Relaxed structures: LiCuS

Biaxial strain was applied to LiCuS in the (0001) plane. Positive strain is tensile. Indices refer to the conventional cell of the ordered crystal (P63/mmc). The atoms and the rest of the lattice relaxed, so that the only stress is the imposed one.

LiCuS (P63/mmc), relaxed in PBE (our DFT code):
{"group": "P6_3/mmc", "cell": {"a": 3.878, "c": 6.984}, "sites": [["Cu", "2c", "1/3", "2/3", 0.25], ["Li", "2a", 0, 0, 0], ["S", "2d", "1/3", "2/3", 0.75]]}

LiCuS (P63/mmc), relaxed in PBE+D3 (CP2K):
{"group": "P6_3/mmc", "cell": {"a": 3.85, "c": 6.716}, "sites": [["Cu", "2c", "1/3", "2/3", 0.25], ["Li", "2a", 0, 0, 0], ["S", "2d", "1/3", "2/3", 0.75]]}

LiCuS (P63/mmc), +1% biaxial strain in the (0001) plane, relaxed in PBE (our DFT code):
{"group": "P6_3/mmc", "cell": {"a": 3.917, "c": 6.921}, "sites": [["Cu", "2c", "1/3", "2/3", 0.25], ["Li", "2a", 0, 0, 0], ["S", "2d", "1/3", "2/3", 0.75]]}

LiCuS (P63/mmc), +1% biaxial strain in the (0001) plane, relaxed in r2SCAN (our DFT code):
{"group": "P6_3/mmc", "cell": {"a": 3.89, "c": 6.836}, "sites": [["Cu", "2c", "1/3", "2/3", 0.25], ["Li", "2a", 0, 0, 0], ["S", "2d", "1/3", "2/3", 0.75]]}

LiCuS (P63/mmc), +1% biaxial strain in the (0001) plane, relaxed in PBE+D3 (CP2K):
{"group": "P6_3/mmc", "cell": {"a": 3.889, "c": 6.66}, "sites": [["Cu", "2c", "1/3", "2/3", 0.25], ["Li", "2a", 0, 0, 0], ["S", "2d", "1/3", "2/3", 0.75]]}

LiCuS (P63/mmc), +2% biaxial strain in the (0001) plane, relaxed in PBE (our DFT code):
{"group": "P6_3/mmc", "cell": {"a": 3.956, "c": 6.853}, "sites": [["Cu", "2c", "1/3", "2/3", 0.25], ["Li", "2a", 0, 0, 0], ["S", "2d", "1/3", "2/3", 0.75]]}

LiCuS (P63/mmc), +2% biaxial strain in the (0001) plane, relaxed in r2SCAN (our DFT code):
{"group": "P6_3/mmc", "cell": {"a": 3.929, "c": 6.77}, "sites": [["Cu", "2c", "1/3", "2/3", 0.25], ["Li", "2a", 0, 0, 0], ["S", "2d", "1/3", "2/3", 0.75]]}

LiCuS (P63/mmc), +2% biaxial strain in the (0001) plane, relaxed in PBE+D3 (CP2K):
{"group": "P6_3/mmc", "cell": {"a": 3.927, "c": 6.599}, "sites": [["Cu", "2c", "1/3", "2/3", 0.25], ["Li", "2a", 0, 0, 0], ["S", "2d", "1/3", "2/3", 0.75]]}

LiCuS (P63/mmc), +3% biaxial strain in the (0001) plane, relaxed in PBE (our DFT code):
{"group": "P6_3/mmc", "cell": {"a": 3.994, "c": 6.781}, "sites": [["Cu", "2c", "1/3", "2/3", 0.25], ["Li", "2a", 0, 0, 0], ["S", "2d", "1/3", "2/3", 0.75]]}

LiCuS (P63/mmc), +3% biaxial strain in the (0001) plane, relaxed in r2SCAN (our DFT code):
{"group": "P6_3/mmc", "cell": {"a": 3.967, "c": 6.699}, "sites": [["Cu", "2c", "1/3", "2/3", 0.25], ["Li", "2a", 0, 0, 0], ["S", "2d", "1/3", "2/3", 0.75]]}

LiCuS (P63/mmc), +3% biaxial strain in the (0001) plane, relaxed in PBE+D3 (CP2K):
{"group": "P6_3/mmc", "cell": {"a": 3.966, "c": 6.53}, "sites": [["Cu", "2c", "1/3", "2/3", 0.25], ["Li", "2a", 0, 0, 0], ["S", "2d", "1/3", "2/3", 0.75]]}

LiCuS (P63/mmc), +3% biaxial strain in the (0001) plane, other dimensions held, relaxed in PBE (our DFT code):
{"group": "P6_3/mmc", "cell": {"a": 3.994, "c": 6.984}, "sites": [["Cu", "2c", "1/3", "2/3", 0.25], ["Li", "2a", 0, 0, 0], ["S", "2d", "1/3", "2/3", 0.75]]}

LiCuS (P63/mmc), +3% biaxial strain in the (0001) plane, other dimensions held, relaxed in r2SCAN (our DFT code):
{"group": "P6_3/mmc", "cell": {"a": 3.967, "c": 6.899}, "sites": [["Cu", "2c", "1/3", "2/3", 0.25], ["Li", "2a", 0, 0, 0], ["S", "2d", "1/3", "2/3", 0.75]]}

LiCuS (P63/mmc), +3% biaxial strain in the (0001) plane, other dimensions held, relaxed in PBE+D3 (CP2K):
{"group": "P6_3/mmc", "cell": {"a": 3.966, "c": 6.716}, "sites": [["Cu", "2c", "1/3", "2/3", 0.25], ["Li", "2a", 0, 0, 0], ["S", "2d", "1/3", "2/3", 0.75]]}
